Relaxed structures: PdNi5

Films of PdNi5 with (100) faces were cut to different thicknesses. Each has the bulk's composition, and bare surfaces. Indices refer to the conventional cell of the ordered crystal (C2/m). On the cubic axes of the simpler crystal in which Ni and Pd aren't told apart, (100) is of the type {111}. The in-plane lattice was held at the bulk's, and all atoms relaxed.

The (100) surface of PdNi5 (C2/m), 6.2 Å film, spin-polarized, relaxed in PBE (VASP):
6
Lattice="2.58 0 0 0 4.3961 0 0 0 17.2561" pbc="T T F"
Ni 1.29 2.974 6.52
Ni 0 0.709 6.58
Ni 1.29 0.048 8.628
Pd 0 2.246 8.628
Ni 1.29 1.519 10.736
Ni 0 3.784 10.676

The (100) surface of PdNi5 (C2/m), 12.4 Å film, spin-polarized, relaxed in PBE (VASP):
12
Lattice="2.58 0 0 0 4.3961 0 0 0 23.4676" pbc="T T F"
Ni 1.29 2.972 6.515
Ni 0 0.705 6.58
Ni 1.29 0.041 8.634
Pd 0 2.243 8.626
Ni 0 3.749 10.731
Ni 1.29 1.515 10.754
Ni 0 0.828 12.714
Ni 1.29 2.99 12.737
Pd 1.29 0.1 14.841
Ni 0 2.301 14.834
Ni 1.29 1.638 16.887
Ni 0 3.767 16.952

The (100) surface of PdNi5 (C2/m), 18.6 Å film, spin-polarized, relaxed in PBE (VASP):
18
Lattice="2.58 0 0 0 4.3961 0 0 0 29.6791" pbc="T T F"
Ni 1.29 2.975 6.514
Ni 0 0.708 6.578
Ni 1.29 0.042 8.632
Pd 0 2.243 8.624
Ni 1.29 1.513 10.75
Ni 0 3.746 10.729
Ni 0 0.826 12.708
Ni 1.29 2.987 12.735
Pd 1.29 0.096 14.84
Ni 0 2.295 14.84
Ni 1.29 1.602 16.944
Ni 0 3.763 16.971
Ni 0 0.843 18.95
Ni 1.29 3.076 18.929
Ni 1.29 0.151 21.047
Pd 0 2.346 21.055
Ni 0 3.881 23.101
Ni 1.29 1.614 23.165
